V9GaGe2 (Pmmm)

The starting structure is Materials Project mp-1216490.

VASP relaxed the atoms and the lattice in PBE, with PBE PAW potentials (V_pv, Ga_d, Ge_d), a 520 eV cutoff, Gaussian smearing of 0.1 eV and 6×6×2 k-points along the computed cell's own vectors. The spins are collinear and spin–orbit coupling is left out, so no moment has an orbital part. An atom's moment is the part within a sphere round it, so the atoms' moments needn't add up to the cell's.

Computing times, on virtual CPUs of a shared server
Method | k-points | Work | Runs | Total CPU time
PBE (VASP) | 6×6×2 | 1 cell of 24 atoms, relaxed | 6 | 17 h
A total includes any relaxation, mostly from another method's geometry, and further runs for band edges, spin states, other properties or references, whose cells and meshes can differ.

The PBE formation energy is against the pure elements, each relaxed by the same method, and has no fitted corrections. In a test on known compounds, such values lay typically 0.05 eV per atom from measured enthalpies, and over 0.18 in one case of ten. It doesn't show whether the crystal is stable against other compounds.

The crystal is orthorhombic (Pmmm). Its 24-atom cell in fractional coordinates:
a, b, c = 4.773, 4.769, 14.329 Å; α, β, γ = 90°, 90°, 90°
V 0 0.5 0.9167
V 0 0.5 0.2502
V 0 0.5 0.5843
V 0.5 0.2489 0.6656
V 0.5 0.2478 0
V 0.5 0.2489 0.3344
V 0.7526 0 0.8332
V 0.7526 0 0.1668
V 0.7509 0 0.5
V 0 0.5 0.7498
V 0 0.5 0.0833
V 0 0.5 0.4157
V 0.5 0.7511 0.6656
V 0.5 0.7522 0
V 0.5 0.7511 0.3344
V 0.2474 0 0.8332
V 0.2474 0 0.1668
V 0.2491 0 0.5
Ga 0.5 0.5 0.833
Ga 0.5 0.5 0.167
Ge 0.5 0.5 0.5
Ge 0 0 0.6663
Ge 0 0 0
Ge 0 0 0.3337

Spin moments in μB, in the same order of atoms:
PBE: 0.20 0.19 0.11 0.14 0.20 0.14 0.19 0.19 0.12 0.19 0.20 0.11 0.14 0.20 0.14 0.19 0.19 0.12 0.00 0.00 0.00 0.00 0.00 0.00

Net spin moment of the 24-atom cell: PBE gives 3.60 μB
Formation energy: PBE gives −0.279 eV/atom
Volume: PBE gives 13.59 Å³ per atom

In PBE the state given has parallel spins, and no gap or one of under 0.1 eV. Its spins started with sizes of 2.5 μB on V. The crystal was relaxed from a start with parallel spins. No other order was tried, so the true one is left open. The relaxation kept the symmetry of the atoms and their starting spins. Any distortions of under 0.02 Å were then averaged out.